Relaxed structures: K4W2OCl10

One point defect at a time was put into K4W2OCl10: Cl vacancy (3-fold site); K vacancy (10-fold site). The perfect cell has 34 atoms. Its lattice was held, and the atoms relaxed.

K4W2OCl10 (I4/mmm), relaxed in r2SCAN:
{"group": "I4/mmm", "cell": {"a": 7.044, "c": 17.823}, "sites": [["Cl", "4e", 0, 0, 0.241], ["Cl", "16m", 0.2408, 0.2408, 0.111], ["K", "4c", 0, 0.5, 0], ["K", "4d", 0, 0.5, 0.25], ["O", "2a", 0, 0, 0], ["W", "4e", 0, 0, 0.1048]]}

K4W2OCl10 (I4/mmm), relaxed in PBEsol:
{"group": "I4/mmm", "cell": {"a": 6.958, "c": 17.766}, "sites": [["Cl", "4e", 0, 0, 0.2409], ["Cl", "16m", 0.2422, 0.2422, 0.1115], ["K", "4c", 0, 0.5, 0], ["K", "4d", 0, 0.5, 0.25], ["O", "2a", 0, 0, 0], ["W", "4e", 0, 0, 0.1052]]}

A neutral Cl vacancy (3-fold site) in K4W2OCl10 (I4/mmm), 34-atom cell, relaxed in r2SCAN:
33
Lattice="7.0435 -7.0435 0 7.0435 7.0435 0 -3.5218 -3.5218 8.9116" pbc="T T T"
O 6.991 6.991 0.038
K 6.971 -3.549 0.087
K 3.494 -0.072 0.087
K 10.488 -0.03 0.085
K 7.014 3.445 0.085
W 6.992 -0.051 1.745
W -0.053 -0.053 1.903
Cl 5.291 -5.396 2.029
Cl 1.648 -1.753 2.029
Cl 1.65 1.65 2.031
Cl 5.288 5.288 2.029
Cl 5.347 -1.696 2.268
Cl 8.623 -1.681 2.323
Cl 5.362 1.58 2.323
Cl 8.638 1.594 2.264
Cl -0.054 -0.054 4.364
K 3.709 -7.127 4.547
K 7.023 -3.816 4.547
K -0.083 -3.334 4.547
K 3.227 -0.02 4.547
Cl 3.468 -3.575 4.559
Cl 3.47 3.47 4.657
Cl 1.768 -5.276 6.904
W 3.472 -3.572 6.946
Cl 5.175 -1.869 6.897
Cl 5.17 -5.271 6.967
Cl -1.868 -1.868 7.008
Cl 1.773 -1.874 6.967
Cl 8.809 -1.868 6.96
Cl 1.764 1.764 7.007
Cl 5.175 1.765 6.96
W 3.47 3.47 7.094
O 3.472 -3.571 8.881

A neutral Cl vacancy (3-fold site) in K4W2OCl10 (I4/mmm), 34-atom cell, relaxed in PBEsol:
33
Lattice="6.9579 -6.9579 0 6.9579 6.9579 0 -3.479 -3.479 8.883" pbc="T T T"
O 6.907 6.907 0.038
K 6.886 -3.515 0.076
K 3.443 -0.072 0.076
K 10.371 -0.03 0.076
K 6.928 3.413 0.076
W 6.907 -0.051 1.767
W -0.051 -0.051 1.902
Cl 5.217 -5.319 2.034
Cl 1.639 -1.741 2.034
Cl 1.64 1.64 2.034
Cl 5.215 5.215 2.034
Cl 5.267 -1.691 2.242
Cl 8.546 1.588 2.241
Cl 8.532 -1.677 2.3
Cl 5.281 1.574 2.3
Cl -0.051 -0.051 4.344
K 3.676 -7.025 4.544
K 6.924 -3.779 4.544
K -0.067 -3.282 4.544
K 3.179 -0.034 4.544
Cl 3.427 -3.53 4.566
Cl 3.428 3.428 4.642
Cl 1.735 -5.223 6.88
Cl 5.12 -5.221 6.943
W 3.428 -3.529 6.949
Cl 1.737 -1.838 6.943
Cl 5.122 -1.836 6.878
Cl 8.693 -1.837 6.926
Cl 5.121 1.735 6.926
Cl -1.836 -1.836 6.973
Cl 1.734 1.734 6.973
W 3.428 3.428 7.059
O 3.429 -3.529 8.855

A neutral K vacancy (10-fold site) in K4W2OCl10 (I4/mmm), 34-atom cell, relaxed in r2SCAN:
{"group": "C2/m", "cell": {"a": 9.961, "b": 17.823, "c": 9.961, "beta": 90.0}, "sites": [["Cl", "8j", 0.009, 0.1106, 0.2498], ["Cl", "8j", 0.0127, 0.389, 0.7499], ["Cl", "8j", 0.2475, 0.241, 0.2511], ["Cl", "8j", 0.2496, 0.1109, 0.4905], ["Cl", "8j", 0.2497, 0.1107, 0.0122], ["K", "2a", 0, 0, 0], ["K", "2b", 0, 0.5, 0], ["K", "2d", 0, 0.5, 0.5], ["K", "4g", 0, 0.249, 0], ["K", "4h", 0, 0.2425, 0.5], ["O", "4i", 0.2477, 0, 0.2528], ["W", "8j", 0.2458, 0.1046, 0.2543]]}

A neutral K vacancy (10-fold site) in K4W2OCl10 (I4/mmm), 34-atom cell, relaxed in PBEsol:
{"group": "C2/m", "cell": {"a": 9.84, "b": 17.766, "c": 9.84, "beta": 90.0}, "sites": [["Cl", "8j", 0.0074, 0.1114, 0.25], ["Cl", "8j", 0.0111, 0.3887, 0.75], ["Cl", "8j", 0.2479, 0.2408, 0.2504], ["Cl", "8j", 0.2495, 0.1108, 0.0107], ["Cl", "8j", 0.25, 0.1118, 0.4922], ["K", "2a", 0, 0, 0], ["K", "2b", 0, 0.5, 0], ["K", "2d", 0, 0.5, 0.5], ["K", "4g", 0, 0.2486, 0], ["K", "4h", 0, 0.2428, 0.5], ["O", "4i", 0.2471, 0, 0.2532], ["W", "8j", 0.246, 0.1051, 0.2542]]}
